Computed properties of CuSn3Zn2O6 (Cmm2)

This crystal was derived from MgSn3Zn2O6 (Cmm2; itself made from SnO by substitution) by replacing Mg by Cu.

r2SCAN+D3(BJ): meta-GGA DFT (VASP), gave the structure
HSE06+D3(BJ): hybrid DFT (VASP), at the r2SCAN+D3(BJ) geometry
rev-vdW-DF2: plane-wave DFT (VASP), relaxed for itself

Computing times, on virtual CPUs of a shared Intel Xeon server
Method | k-points | One run
r2SCAN+D3(BJ) (VASP) | 6×6×7 | not given
r2SCAN+D3(BJ) (GPAW) | 6×6×7 | 36 min on 8 CPUs
rev-vdW-DF2 (VASP) | 6×6×7 | not given
HSE06+D3(BJ) (VASP) | 3×3×4 | not given
One run is the wall time to compute the 12-atom cell from scratch, at fixed geometry with those k-points, plus any analysis of its bands, orbitals and charges, which differs between methods.

A machine-learned potential finds that this structure, once disturbed, distorts and gains at least 138 meV per atom. The spins were started parallel, and another order may lie lower.

{"space_group": "Cmm2 (No. 35)", "abc_angstrom": [5.422, 16.231, 4.639], "angles": [90, 90, 90], "sites": [["O", "8f", 0.2478, 0.0829, 0.9816], ["O", "4c", 0.25, 0.25, 0.0173], ["Cu", "2b", 0, 0.5, 0.0436], ["Zn", "4e", 0, 0.3305, 0.89], ["Sn", "4e", 0, 0.162, 0.2405], ["Sn", "2a", 0, 0, 0.7346]]}

Band gap (eV): r2SCAN+D3(BJ) gives 0.29, HSE06+D3(BJ) gives 1.49, rev-vdW-DF2 gives 0.00
Formation energy (eV/atom): r2SCAN+D3(BJ) gives −1.173, rev-vdW-DF2 gives −1.162
Spin moment per atom (μB): r2SCAN+D3(BJ) gives 0.08, HSE06+D3(BJ) gives 0.08, rev-vdW-DF2 gives 0.08
Volume per atom (Å³): r2SCAN+D3(BJ) gives 17.01, rev-vdW-DF2 gives 17.78

The r2SCAN+D3(BJ) gap is so narrow that the bands may be crossed or inverted. In GPAW, r2SCAN+D3(BJ) converged to another spin state.